ScBiO2I2 (P4mm)

ScBiO2I2 was built from YBiO2I2 (P4mm) by replacing Y by Sc.

How was it computed?
The geometry is from r2SCAN+D3(BJ) (our DFT code, 500 eV cutoff) under symmetry constraints. Values from the hybrid HSE06+D3(BJ) (our DFT code) and rVV10 (our DFT code) follow a separate relaxation.

Computing times, on virtual CPUs of a shared AMD EPYC server
Method | k-points | One run
r2SCAN+D3(BJ) (our DFT code) | 7×7×3 | 39 s on 1 CPU
r2SCAN+D3(BJ) (VASP) | 7×7×3 | not given
rVV10 (our DFT code) | 7×7×3 | 27 s on 1 CPU
r2SCAN+rVV10 (VASP) | 7×7×3 | not given
TASK (VASP) | 7×7×3 | not given
DD-r2SCANH (VASP) | 4×4×2 | not given
HSE06+D3(BJ) (our DFT code) | 4×4×2 | 57 s on 1 CPU
One run is the wall time to compute the 6-atom cell from scratch, at fixed geometry with those k-points, plus any analysis of its bands, orbitals and charges, which differs between methods. One run of DD-r2SCANH (VASP) leaves out the run for its permittivity. Semilocal runs correct the energies, forces and stresses of HSE06+D3(BJ) (our DFT code) for a coarse k-mesh, and a single run's time leaves them out.

A machine-learned potential finds that this structure, once disturbed, distorts and gains at least 7 meV per atom. Spin-orbit coupling is left out of the properties listed below, though the crystal holds Bi and I. The formation energy's elemental references include the I2 molecule. HSE06+D3(BJ) (our DFT code): In tests on layered crystals, this functional made a layer's own lattice about 1% too small, and put the layers about 3% too close. The HSE06+D3(BJ) k-mesh is coarse, which can put its gap about 0.05 eV off.

Where are the atoms?
The crystal is tetragonal (P4mm). Its primitive cell in fractional coordinates:
a, b, c = 3.838, 3.838, 9.262 Å; α, β, γ = 90°, 90°, 90°
O 0.5 0 0.1103
O 0 0.5 0.1103
Sc 0 0 0.0091
I 0 0 0.4556
I 0.5 0.5 0.8085
Bi 0.5 0.5 0.2482

What is known of its stability?
At 0 K, r2SCAN+D3(BJ) finds no imaginary vibration at the zone centre, though rVV10 finds almost no stiffness against one strain.

What does the calculation predict?
Band gap (eV): r2SCAN+D3(BJ) gives 2.43, HSE06+D3(BJ) gives 2.99, rVV10 gives 1.82
Formation energy (eV/atom): r2SCAN+D3(BJ) gives −2.030, HSE06+D3(BJ) gives −2.018, rVV10 gives −1.985
Volume per atom (Å³): r2SCAN+D3(BJ) gives 22.73, HSE06+D3(BJ) gives 21.53, rVV10 gives 23.39
Bulk modulus (GPa): HSE06+D3(BJ) gives 46
Harmonic-mean electron mass (m_e): r2SCAN+D3(BJ) gives 3.177, HSE06+D3(BJ) gives 0.270, rVV10 gives 0.263

In r2SCAN+D3(BJ) the gap is indirect; the valence edge is mainly I p; the conduction edge is mainly Sc d.